Relaxed structures: TiO2

In TiO2, every Ti atom was replaced by Zr or Sn. Each began in the structure of TiO2, and the atoms and the lattice relaxed within its symmetry.

SnO2 (P42/nmc), held on the lattice of TiO2, relaxed in PBE (VASP):
{"group": "P4_2/nmc", "origin": 2, "cell": {"a": 3.394, "c": 5.315}, "sites": [["O", "4d", 0.25, 0.25, 0.4432], ["Sn", "2b", 0.25, 0.75, 0.75]]}
